Crystal record: TaW2N3 (Amm2)

The starting structure is that of WN (P-6m2), with 1/3 of the W replaced by Ta in one ordered arrangement.

How was it computed?
Structure relaxed by PBEsol in the program VASP. Relaxed separately: the machine-learned potential MACE-MPA-0.

Computing times, on virtual CPUs of a shared server
Method | k-points | One run
PBEsol (VASP) | 13×13×13 | 2.5 min on 2 CPUs
LAK (VASP) | 13×13×13 | 3.9 min on 4 CPUs
MACE-MPA-0 | n/a | under 1 s on 1 CPU
One run is the wall time to compute the 6-atom cell from scratch, at fixed geometry with those k-points, plus any analysis of its bands, orbitals and charges, which differs between methods.

The density of states is a broadened average over interpolated bands, and can be 20% or more from the value at the Fermi level itself.

What does the calculation predict?
Method | Formation energy (eV/atom) | Volume per atom (Å³) | Bulk modulus (GPa) | Density of states at E_F (states/eV per atom)
PBEsol | −0.650 | 10.27 | n/a | 0.44
MACE-MPA-0 | −0.527 | 10.18 | 464 | n/a

It has no band gap in PBEsol, and the states at the Fermi level are mainly W d.

What is known of its stability?
At 0 K, MACE-MPA-0 finds no imaginary vibration in a supercell of 24 atoms.

Where are the atoms?
The crystal is orthorhombic (Amm2). Its primitive cell in extended XYZ format, in Å:
6
Lattice="-0.5426 2.8211 0 0 0 -2.8736 -7.0614 -2.8209 0" pbc="T T T"
N -6.506 -1.251 0
N -4.347 0.627 0
N -1.649 -0.317 0
Ta -0.001 0 -1.437
W -4.86 -0.935 -1.437
W -2.734 0.937 -1.437